Sc6Co3RuNi2 (I4mm)

Sc6Co3RuNi2 was built from Sc3Ru2Ni (P4/mmm) by replacing 75% of the Ru by Co in an ordered pattern.

We optimised the atoms and lattice with plane-wave r2SCAN in our DFT code, keeping the symmetry. We then ran PBEsol+SOC (VASP) on the result. For comparison we relaxed it with PBEsol (our DFT code).

Computing times, on virtual CPUs of a shared AMD EPYC server
Method | k-points | One run
r2SCAN (our DFT code) | 7×7×7 | 2.6 min on 2 CPUs
PBEsol (our DFT code) | 7×7×7 | 2.8 min on 1 CPU
PBEsol+SOC (VASP) | 7×7×7 | not given
r2SCAN (our DFT code, second run) | 7×7×7 | 2.8 min on 1 CPU
One run is the wall time to compute the 12-atom cell from scratch, at fixed geometry with those k-points, plus any analysis of its bands, orbitals and charges, which differs between methods.

r2SCAN tends to overstate a metal's moments. The density of states is a broadened average over interpolated bands, and can be 20% or more from the value at the Fermi level itself. The spins were started parallel, and another order may lie lower.

data_Sc6Co3RuNi2
_symmetry_space_group_name_H-M 'I4mm'
_symmetry_Int_Tables_number 107
_cell_length_a 4.464
_cell_length_b 4.464
_cell_length_c 18.864
_cell_angle_alpha 90
_cell_angle_beta 90
_cell_angle_gamma 90
loop_
_atom_site_label
_atom_site_fract_x
_atom_site_fract_y
_atom_site_fract_z
Sc1 0 0.5 0.0005
Sc2 0 0.5 0.1655
Sc3 0 0.5 0.334
Ni1 0 0 0.249
Ni2 0 0 0.7492
Co1 0 0 0.0856
Co2 0 0 0.5855
Ru1 0 0 0.4153
Co3 0 0 0.9153

At 0 K, r2SCAN finds no imaginary vibration at the zone centre. Its r2SCAN energy of mixing from Sc3Ru2Ni and Sc3Co2Ni in the P4/mmm structure is +7 meV/atom.

Property | r2SCAN | PBEsol | PBEsol+SOC
Formation energy (eV/atom) | −0.444 | −0.447 | n/a
Spin moment per atom (μB) | 0.10 | 0.05 | 0.07
Volume per atom (Å³) | 15.67 | 15.00 | n/a
Bulk modulus (GPa) | n/a | 129 | n/a
Density of states within 0.4 eV of E_F (states/eV per atom) | 0.43 | 0.53 | 0.56

It has no band gap in r2SCAN.